Crystal record: Pt4Au3 (R3m)

The starting structure is that of Pt (Fm-3m), with 3/7 of the Pt replaced by Au in one ordered arrangement.

Method
Structure relaxed by LDA in the program VASP. Relaxed separately: the machine-learned potential PET-OMat-S.

Computing times, on virtual CPUs of a shared server
Method | k-points | One run
LDA (VASP) | 15×15×15 | 3.1 min on 12 CPUs
PET-OMat-S | n/a | under 1 s on 1 CPU
One run is the wall time to compute the 7-atom cell from scratch, at fixed geometry with those k-points, plus any analysis of its bands, orbitals and charges, which differs between methods.

The density of states is a broadened average over interpolated bands, and can be 20% or more from the value at the Fermi level itself.

Properties
Property | Method and value
Formation energy (eV/atom) | LDA gives 0.023, PET-OMat-S gives 0.009
Volume per atom (Å³) | LDA gives 15.58, PET-OMat-S gives 16.50
Bulk modulus (GPa) | PET-OMat-S gives 189
Density of states at E_F (states/eV per atom) | LDA gives 0.94

It has no band gap in LDA, and the states at the Fermi level are mainly Pt d.

Stability
At 0 K, PET-OMat-S finds no imaginary vibration in a supercell of 28 atoms. In LDA it is unstable against its elements.

Structure
{"space_group": "R3m (No. 160, hexagonal axes)", "abc_angstrom": [2.787, 2.787, 48.624], "angles": [90, 90, 120], "sites": [["Pt", "3a", 0, 0, 0.9993], ["Pt", "3a", 0, 0, 0.1446], ["Pt", "3a", 0, 0, 0.8574], ["Pt", "3a", 0, 0, 0.5702], ["Au", "3a", 0, 0, 0.714], ["Au", "3a", 0, 0, 0.43], ["Au", "3a", 0, 0, 0.2846]]}